Relaxed structures: InLiO

Films of InLiO with (110) faces were cut to different thicknesses. Each has the bulk's composition, and bare surfaces. Indices refer to the conventional cell of the ordered crystal (P4/mmm). The in-plane lattice was held at the bulk's, and all atoms relaxed.

The (110) surface of InLiO (P4/mmm), 4.1 Å film, relaxed in LDA (Quantum ESPRESSO):
6
Lattice="4.4108 0 0 0 4.139 0 0 0 15.0728" pbc="T T F"
O 0 3.104 6.37
In 2.205 3.104 6.438
Li 0 1.035 6.672
Li 0 3.104 8.401
In 2.205 1.035 8.635
O 0 1.035 8.703

The (110) surface of InLiO (P4/mmm), 8.3 Å film, relaxed in LDA (Quantum ESPRESSO):
12
Lattice="4.4108 0 0 0 4.139 0 0 0 19.2184" pbc="T T F"
O 0 3.104 6.266
In 2.205 3.104 6.426
Li 0 1.035 6.641
In 2.205 1.035 8.532
O 0 1.035 8.565
Li 0 3.104 8.669
Li 0 1.035 10.549
O 0 3.104 10.653
In 2.205 3.104 10.686
Li 0 3.104 12.577
In 2.205 1.035 12.793
O 0 1.035 12.952
